Relaxed structures: AgNbO3

A uniaxial stress strained AgNbO3 along [001]. Positive strain is tensile. Indices refer to the conventional cell of the ordered crystal (Cmcm). The atoms and the rest of the lattice relaxed, so that the only stress is the imposed one.

AgNbO3 (Cmcm), -1% uniaxial strain along [001], relaxed in PBEsol (VASP):
{"group": "Cmcm", "cell": {"a": 7.751, "b": 7.854, "c": 7.766}, "sites": [["Ag", "4c", 0, 0.0074, 0.25], ["Ag", "4c", 0, 0.4937, 0.75], ["Nb", "8d", 0.25, 0.25, 0], ["O", "8e", 0.2048, 0.5, 0], ["O", "8f", 0, 0.2086, 0.5433], ["O", "8g", 0.2055, 0.2409, 0.25]]}

AgNbO3 (Cmcm), -0.5% uniaxial strain along [001], relaxed in PBEsol (VASP):
{"group": "Cmcm", "cell": {"a": 7.746, "b": 7.84, "c": 7.806}, "sites": [["Ag", "4c", 0, 0.0074, 0.25], ["Ag", "4c", 0, 0.4945, 0.75], ["Nb", "8d", 0.25, 0.25, 0], ["O", "8e", 0.2032, 0.5, 0], ["O", "8f", 0, 0.2067, 0.5411], ["O", "8g", 0.2081, 0.2409, 0.25]]}

AgNbO3 (Cmcm), +0.5% uniaxial strain along [001], relaxed in PBEsol (VASP):
{"group": "Cmcm", "cell": {"a": 7.735, "b": 7.811, "c": 7.884}, "sites": [["Ag", "4c", 0, 0.0073, 0.25], ["Ag", "4c", 0, 0.4963, 0.75], ["Nb", "8d", 0.25, 0.25, 0], ["O", "8e", 0.2004, 0.5, 0], ["O", "8f", 0, 0.2034, 0.5371], ["O", "8g", 0.2128, 0.2411, 0.25]]}

AgNbO3 (Cmcm), +1% uniaxial strain along [001], relaxed in PBEsol (VASP):
{"group": "Cmcm", "cell": {"a": 7.729, "b": 7.798, "c": 7.923}, "sites": [["Ag", "4c", 0, 0.0071, 0.25], ["Ag", "4c", 0, 0.4973, 0.75], ["Nb", "8d", 0.25, 0.25, 0], ["O", "8e", 0.1994, 0.5, 0], ["O", "8f", 0, 0.2021, 0.5353], ["O", "8g", 0.2148, 0.2413, 0.25]]}

AgNbO3 (Cmcm), +1% uniaxial strain along [001], other dimensions held, relaxed in PBEsol (VASP):
{"group": "Cmcm", "cell": {"a": 7.741, "b": 7.825, "c": 7.923}, "sites": [["Ag", "4c", 0, 0.0069, 0.25], ["Ag", "4c", 0, 0.4976, 0.75], ["Nb", "8d", 0.25, 0.25, 0], ["O", "8e", 0.2011, 0.5, 0], ["O", "8f", 0, 0.2037, 0.5359], ["O", "8g", 0.2143, 0.2414, 0.25]]}
